Relaxed structures: NbO

In NbO, one Nb atom in 12 was replaced by Sb, Ta or Bi. All runs used one cell of 24 atoms, in which the atoms and the lattice relaxed.

Sb substituting for Nb in NbO (Pm-3m), 1 in 12, relaxed in r2SCAN (VASP):
{"group": "I4/mmm", "cell": {"a": 8.552, "c": 8.394}, "sites": [["Nb", "2a", 0, 0, 0], ["Nb", "4c", 0, 0.5, 0], ["Nb", "16n", 0, 0.2525, 0.2495], ["O", "8f", 0.25, 0.25, 0.25], ["O", "8i", 0, 0.2493, 0], ["O", "8j", 0, 0.2645, 0.5], ["Sb", "2b", 0, 0, 0.5]]}

Sb substituting for Nb in NbO (Pm-3m), 1 in 12, relaxed in PBEsol (VASP):
{"group": "I4/mmm", "cell": {"a": 8.501, "c": 8.337}, "sites": [["Nb", "2a", 0, 0, 0], ["Nb", "4c", 0, 0.5, 0], ["Nb", "16n", 0, 0.2524, 0.2497], ["O", "8f", 0.25, 0.25, 0.25], ["O", "8i", 0, 0.2494, 0], ["O", "8j", 0, 0.2649, 0.5], ["Sb", "2b", 0, 0, 0.5]]}

Ta substituting for Nb in NbO (Pm-3m), 1 in 12, relaxed in r2SCAN (VASP):
{"group": "I4/mmm", "cell": {"a": 8.426, "c": 8.447}, "sites": [["Nb", "2b", 0, 0, 0.5], ["Nb", "4c", 0, 0.5, 0], ["Nb", "16n", 0, 0.2493, 0.2505], ["O", "8f", 0.25, 0.25, 0.25], ["O", "8i", 0, 0.2486, 0], ["O", "8j", 0, 0.2503, 0.5], ["Ta", "2a", 0, 0, 0]]}

Ta substituting for Nb in NbO (Pm-3m), 1 in 12, relaxed in PBEsol (VASP):
{"group": "I4/mmm", "cell": {"a": 8.374, "c": 8.39}, "sites": [["Nb", "2b", 0, 0, 0.5], ["Nb", "4c", 0, 0.5, 0], ["Nb", "16n", 0, 0.2495, 0.2505], ["O", "8f", 0.25, 0.25, 0.25], ["O", "8i", 0, 0.249, 0], ["O", "8j", 0, 0.2502, 0.5], ["Ta", "2a", 0, 0, 0]]}

Bi substituting for Nb in NbO (Pm-3m), 1 in 12, relaxed in r2SCAN (VASP):
{"group": "I4/mmm", "cell": {"a": 8.608, "c": 8.4}, "sites": [["Bi", "2b", 0, 0, 0.5], ["Nb", "2a", 0, 0, 0], ["Nb", "4c", 0, 0.5, 0], ["Nb", "16n", 0, 0.2555, 0.2483], ["O", "8f", 0.25, 0.25, 0.25], ["O", "8i", 0, 0.2492, 0], ["O", "8j", 0, 0.2683, 0.5]]}

Bi substituting for Nb in NbO (Pm-3m), 1 in 12, relaxed in PBEsol (VASP):
{"group": "I4/mmm", "cell": {"a": 8.551, "c": 8.346}, "sites": [["Bi", "2b", 0, 0, 0.5], ["Nb", "2a", 0, 0, 0], ["Nb", "4c", 0, 0.5, 0], ["Nb", "16n", 0, 0.2548, 0.2485], ["O", "8f", 0.25, 0.25, 0.25], ["O", "8i", 0, 0.2493, 0], ["O", "8j", 0, 0.2684, 0.5]]}
